Tetragonal Cs2LiGaBr6 from first principles

The starting structure is that of CsPbBr3 (Pm-3m), with Pb replaced by equal parts of Li and Ga in one ordered arrangement.

PBEsol: plane-wave DFT (GPAW), gave the structure
SevenNet-l3i5: machine-learned potential, relaxed for itself

Computing times, on virtual CPUs of a shared server
Method | k-points | One run
PBEsol (GPAW) | 6×6×3 | 1.9 min on 2 CPUs
SevenNet-l3i5 | n/a | under 1 s on 1 CPU
One run is the wall time to compute the 10-atom cell from scratch, at fixed geometry with those k-points, plus any analysis of its bands, orbitals and charges, which differs between methods.

A machine-learned potential finds that this structure, once disturbed, distorts and gains at least 112 meV per atom. The formation energy's elemental references include the Br2 molecule.

The crystal is tetragonal, P4/mmm (No. 123), with a = 5.323 Å, c = 10.819 Å. Its sites are Li 1d (1/2, 1/2, 1/2); Ga 1c (1/2, 1/2, 0); Br 2f (0, 1/2, 0), 2h (1/2, 1/2, 0.2224), 2e (0, 1/2, 1/2); Cs 2g (0, 0, 0.2737). Li has 6 Br at 2.66 to 3.00 Å; Ga has 6 Br at 2.41 to 2.66 Å.

At 0 K, SevenNet-l3i5 finds it unstable, with imaginary vibration at the zone centre (down to 97i cm⁻¹).

Property | Method and value
Formation energy (eV/atom) | PBEsol gives −1.459, SevenNet-l3i5 gives −1.401
Volume per atom (Å³) | PBEsol gives 30.66, SevenNet-l3i5 gives 33.94
Bulk modulus (GPa) | SevenNet-l3i5 gives 14

It has no band gap in PBEsol.